Computed properties of Pd3Cu2In (Cmmm)

The starting structure is a calculated one from the Alexandria database (agm005713793).

The geometry is from r2SCAN (our DFT code, 500 eV cutoff) under symmetry constraints. Single-point runs followed with the hybrid HSE06 (our DFT code). Values from PBEsol (our DFT code) and the machine-learned potential SevenNet-l3i5 follow a separate relaxation.

Computing times, on virtual CPUs of a shared AMD EPYC server
Method | k-points | One run
r2SCAN (our DFT code) | 8×8×5 | 1.8 min on 1 CPU
r2SCAN (VASP) | 8×8×5 | not given
PBEsol (our DFT code) | 8×8×5 | 67 s on 1 CPU
OFR2 (VASP) | 8×8×5 | not given
r2SCAN (our DFT code, second run) | 8×8×5 | 94 s on 2 CPUs
HSE06 (our DFT code) | 8×8×5 | 97 s on 16 CPUs
SevenNet-l3i5 | n/a | under 1 s on 1 CPU
One run is the wall time to compute the 12-atom cell from scratch, at fixed geometry with those k-points, plus any analysis of its bands, orbitals and charges, which differs between methods.

HSE06 tends to make a metal's bands too wide and its moments too large, so a GGA is often nearer to measurement. The density of states is a broadened average over interpolated bands, and can be 20% or more from the value at the Fermi level itself.

data_Pd3Cu2In
_symmetry_space_group_name_H-M 'Cmmm'
_symmetry_Int_Tables_number 65
_cell_length_a 4.173
_cell_length_b 12.539
_cell_length_c 6.672
_cell_angle_alpha 90
_cell_angle_beta 90
_cell_angle_gamma 90
loop_
_atom_site_label
_atom_site_fract_x
_atom_site_fract_y
_atom_site_fract_z
Cu1 0 0.5 0
Cu2 0 0.5 0.5
Cu3 0 0.1691 0
Pd1 0 0 0.2269
Pd2 0 0.3345 0.2364
In1 0 0.1569 0.5

Formation energy (eV/atom): r2SCAN gives −0.336, PBEsol gives −0.310, SevenNet-l3i5 gives −0.322
Volume per atom (Å³): r2SCAN gives 14.54, PBEsol gives 14.28, SevenNet-l3i5 gives 15.03
Bulk modulus (GPa): PBEsol gives 169, SevenNet-l3i5 gives 132
Density of states within 0.4 eV of E_F (states/eV per atom): r2SCAN gives 0.27, HSE06 gives 0.21, PBEsol gives 0.29
Shear modulus (GPa): PBEsol gives 53, SevenNet-l3i5 gives 24
Debye temperature from elasticity (K): PBEsol gives 306, SevenNet-l3i5 gives 208
Highest phonon at Γ (cm⁻¹): PBEsol gives 224, SevenNet-l3i5 gives 188

It has no band gap in r2SCAN. It has none in HSE06 either.

At 0 K, PBEsol finds no imaginary vibration at the zone centre.